Tetragonal CrW5Pt2 from first principles

This crystal was built from Cr3Pt (Pm-3n) by replacing 83.3% of the Cr by W in an ordered pattern.

Our DFT code relaxed the cell in PBEsol, with our DFT code's soft PAW datasets, plane waves to 420 eV, Gaussian smearing of 0.1 eV. That geometry also served for the hybrid HSE06 (our DFT code) and r2SCAN (VASP). A copy was also relaxed with the machine-learned potential SevenNet-0.

Computing times, on virtual CPUs of a shared Intel Xeon server
Method | k-points | One run
PBEsol (our DFT code) | 8×8×8 | 2 min on 6 CPUs
r2SCAN (VASP) | 8×8×8 | not given
HSE06 (our DFT code) | 7×7×7 | 6.4 min on 12 CPUs
SevenNet-0 | n/a | under 1 s on 1 CPU
PBEsol+DMFT (w2dynamics) | 8×8×8 | not given
One run is the wall time to compute the 8-atom cell from scratch, at fixed geometry with those k-points, plus any analysis of its bands, orbitals and charges, which differs between methods. DMFT's k-points and times are for primitive cells, which can have fewer atoms, and one run covers its bands and all the iterations of its loop.

HSE06 tends to make a metal's bands too wide and its moments too large, so a GGA is often nearer to measurement. The density of states is a broadened average over interpolated bands, and can be 20% or more from the value at the Fermi level itself. Bulk CrW5Pt2 was computed with parallel spins. At its relaxed geometry under PBEsol, the lower of two antiparallel starts ends within 15 meV per magnetic atom, so the true order is left open.

Tetragonal, P-4m2 (No. 115), with a = 4.960 Å, c = 4.891 Å
W 4j (0.250, 0, 0.251), 1c (1/2, 1/2, 1/2)
Cr 1b (1/2, 1/2, 0)
Pt 2g (0, 1/2, 0.239)

Property | Method and value
Formation energy (eV/atom) | PBEsol gives 0.003, SevenNet-0 gives −0.127
Spin moment per atom (μB) | PBEsol gives 0.10, HSE06 gives 0.39, r2SCAN gives 0.28
Volume per atom (Å³) | PBEsol gives 15.04, SevenNet-0 gives 15.61
Bulk modulus (GPa) | SevenNet-0 gives 309
Density of states within 0.4 eV of E_F (states/eV per atom) | PBEsol gives 0.95, HSE06 gives 0.54, r2SCAN gives 0.80

It has no band gap in PBEsol, and the states at the Fermi level are mainly W d and Cr d. It has none in HSE06 either. Dynamical mean-field theory (PBEsol+DMFT in w2dynamics; U = 4.5 eV and J = 0.7 eV on Cr d) describes the paramagnet at 600 K. Such results depend on U and J. The paramagnet is a Fermi liquid. It has a mass enhancement of 1.3 and unscreened d moments of up to 0.9 μB.

At 0 K, SevenNet-0 finds a vibration that is very soft or unstable. Its PBEsol energy of mixing from Cr3Pt and W3Pt in the Pm-3n structure is +15 meV/atom.